Relaxed structures: LuFe4Al8

One point defect at a time was put into LuFe4Al8: Al vacancy (12-fold site); C interstitial. The perfect cell has 26 atoms. Its lattice was held, and the atoms relaxed.

LuFe4Al8 (I4/mmm), spin-polarized, relaxed in PBEsol:
{"group": "I4/mmm", "cell": {"a": 8.566, "c": 4.957}, "sites": [["Al", "8i", 0, 0.3381, 0], ["Al", "8j", 0, 0.2187, 0.5], ["Fe", "8f", 0.25, 0.25, 0.25], ["Lu", "2a", 0, 0, 0]]}

A neutral Al vacancy (12-fold site) in LuFe4Al8 (I4/mmm), 26-atom cell, spin-polarized, relaxed in PBEsol:
25
Lattice="-4.283 4.283 -2.4784 -4.283 -4.283 -2.4784 -4.283 -4.283 7.4351" pbc="T T T"
Lu -8.526 0 -4.921
Al -8.576 -1.877 -2.481
Al -6.669 0 -2.473
Fe -6.433 -2.144 -1.247
Al -2.825 0 -0.213
Al -6.219 -4.283 -0.002
Al -8.581 -2.885 0.014
Al -4.293 -2.406 -0.003
Lu -8.539 0 -0.033
Al -5.651 0 -0.007
Fe -6.45 -2.139 1.244
Fe -2.15 -2.139 1.231
Fe -10.735 -2.2 1.252
Al -9.92 -4.283 2.485
Al -8.644 -1.778 2.483
Al -4.298 -1.398 2.492
Al -6.659 0 2.473
Al -7.117 -4.283 2.682
Fe -10.72 -6.37 3.707
Fe -10.72 -2.196 3.707
Fe -6.452 -2.083 3.731
Fe -2.167 -2.144 3.723
Al -8.51 -5.657 4.946
Al -8.51 -2.909 4.946
Al -4.361 -2.505 4.961

A neutral C interstitial in LuFe4Al8 (I4/mmm), 26-atom cell, spin-polarized, relaxed in PBEsol:
27
Lattice="-4.283 4.283 -2.4784 -4.283 -4.283 -2.4784 -4.283 -4.283 7.4351" pbc="T T T"
Al -8.632 -1.973 -2.462
Al -4.343 1.251 -2.495
Al -4.404 -1.472 -2.414
Al -6.795 -0.079 -2.431
Lu -4.462 4.082 -2.369
Fe -6.482 -2.208 -1.208
Fe -6.494 2.06 -1.243
Fe -2.199 2.069 -1.201
Al -6.209 -4.34 0.021
Al -8.538 -2.924 0.011
Al -4.348 -2.47 0.046
Al -5.722 -0.061 0.027
Al -3.004 -0.078 0.01
Fe -6.449 -2.165 1.277
C -11.548 -3.001 1.946
Lu -4.306 -4.278 2.523
Al -7.243 -4.237 2.461
Al -8.591 -1.874 2.514
Al -4.337 -1.398 2.523
Al -10 -4.408 2.567
Al -6.71 -0.005 2.558
Fe -6.234 -6.206 3.507
Fe -10.819 -2.283 3.61
Fe -2.2 -2.173 3.708
Fe -6.461 -2.162 3.754
Al -6.204 -4.311 4.991
Al -4.304 -2.469 5.031
